Relaxed structures: In2AlGaSe6

In In2AlGaSe6, every Se atom was replaced by S or Te. Each began in the structure of In2AlGaSe6, and the atoms and the lattice relaxed within its symmetry.

In2AlGaSe6 (P1), relaxed in PBEsol:
10
Lattice="3.4285 -5.9448 -0.042 3.4548 5.9599 0.0194 -2.4786 0.0277 6.4724" pbc="T T T"
Ga 3.237 2.958 0.013
Se 5.371 -0.994 0.567
Se 2.119 -2.726 0.754
Se 2.314 1.043 1.015
Al 2.023 -2.932 3.195
In 2.22 4.894 3.22
Se 4.198 1.058 3.831
Se 0.901 2.751 4.03
Se 1.105 -1.003 4.137
In 0.954 -4.853 6.428

In2AlGaS6 (P1), relaxed in PBEsol:
10
Lattice="3.3083 -5.6876 -0.0609 3.3327 5.7019 -0.0117 -2.4388 0.0216 6.2096" pbc="T T T"
Ga 3.12 2.822 -0.022
S 5.262 -0.955 0.508
S 1.991 -2.672 0.737
S 2.212 1.042 0.921
Al 1.917 -2.801 3.041
In 2.116 4.671 3.061
S 4.098 1.018 3.634
S 1.009 -1.025 3.948
S 0.784 2.696 3.862
In 0.874 -4.634 6.137

In2AlGaS6 (P1), relaxed in r2SCAN:
10
Lattice="3.3539 -5.755 -0.0564 3.3708 5.7649 -0.0205 -2.4729 0.016 6.2679" pbc="T T T"
S 5.386 -0.974 0.531
S 1.99 -2.757 0.764
S 2.225 1.077 0.886
Al 1.934 -2.839 3.071
In 2.136 4.722 3.087
S 4.2 1.027 3.68
S 0.756 2.778 3.904
S 1 -1.076 3.96
In 0.883 -4.692 6.199
Ga 0.681 2.869 6.237

In2AlGaTe6 (P1), relaxed in PBEsol:
10
Lattice="3.6735 -6.3986 -0.0287 3.7041 6.4161 0.0586 -2.606 0.0407 6.9538" pbc="T T T"
In 3.668 -5.265 -0.018
Ga 3.471 3.199 0.045
Te 5.702 -1.059 0.659
Te 2.313 -2.891 0.783
Te 2.477 1.098 1.158
Al 2.214 -3.163 3.441
In 2.402 5.274 3.49
Te 4.49 1.126 4.178
Te 1.053 2.919 4.343
Te 1.228 -1.017 4.454

In2AlGaTe6 (P1), relaxed in r2SCAN:
10
Lattice="3.7534 -6.5315 -0.006 3.7708 6.5412 0.0379 -2.6563 0.0202 7.0542" pbc="T T T"
In 3.753 -5.375 -0.002
Ga 3.537 3.261 0.029
Te 5.919 -1.093 0.707
Te 2.321 -3.043 0.837
Te 2.516 1.15 1.076
Al 2.236 -3.243 3.513
In 2.445 5.379 3.539
Te 4.643 1.133 4.258
Te 1.015 3.057 4.402
Te 1.214 -1.112 4.506

In2AlGaS6 (P1), held on the lattice of In2AlGaSe6, relaxed in PBEsol:
10
Lattice="3.4286 -5.9449 -0.0419 3.4547 5.9599 0.0193 -2.4786 0.0277 6.4724" pbc="T T T"
S 5.619 -0.942 0.621
S 1.995 -2.938 0.821
S 2.216 1.301 0.952
Al 1.996 -3.001 3.168
In 2.234 4.849 3.192
S 4.436 1.011 3.881
S 0.992 -1.281 4.106
S 0.765 2.966 4.081
In 0.974 -4.797 6.387
Ga 0.739 3.053 6.452

In2AlGaS6 (P1), held on the lattice of In2AlGaSe6, relaxed in r2SCAN:
10
Lattice="3.4853 -6.03 -0.0307 3.5016 6.0393 0.0078 -2.516 0.0175 6.5406" pbc="T T T"
S 5.772 -0.96 0.649
S 1.998 -3.037 0.856
S 2.232 1.353 0.918
Al 2.02 -3.058 3.209
In 2.262 4.902 3.219
S 4.564 1.013 3.937
S 0.98 -1.355 4.129
S 0.737 3.057 4.127
In 0.991 -4.866 6.463
Ga 0.742 3.09 6.51
